Relaxed structures: Sc2O3

In Sc2O3, every Sc atom was replaced by Al or In. Each began in the structure of Sc2O3, and the atoms and the lattice relaxed within its symmetry.

In2O3 (C2/m), held on the lattice of Sc2O3, relaxed in r2SCAN:
{"group": "C2/m", "cell": {"a": 13.244, "b": 3.192, "c": 7.996, "beta": 100.61}, "sites": [["In", "4i", 0.0316, 0.5, 0.8182], ["In", "4i", 0.1352, 0, 0.4868], ["In", "4i", 0.19, 0, 0.139], ["O", "2a", 0, 0, 0], ["O", "4i", 0.0299, 0, 0.6549], ["O", "4i", 0.1267, 0.5, 0.2809], ["O", "4i", 0.1729, 0.5, 0.9642], ["O", "4i", 0.2101, 0.5, 0.6242]]}

In2O3 (C2/m), held on the lattice of Sc2O3, relaxed in PBEsol:
{"group": "C2/m", "cell": {"a": 13.153, "b": 3.179, "c": 7.961, "beta": 100.62}, "sites": [["In", "4i", 0.0316, 0.5, 0.8177], ["In", "4i", 0.1355, 0, 0.4868], ["In", "4i", 0.1891, 0, 0.1384], ["O", "2a", 0, 0, 0], ["O", "4i", 0.0291, 0, 0.654], ["O", "4i", 0.1273, 0.5, 0.2812], ["O", "4i", 0.1732, 0.5, 0.9636], ["O", "4i", 0.2099, 0.5, 0.625]]}
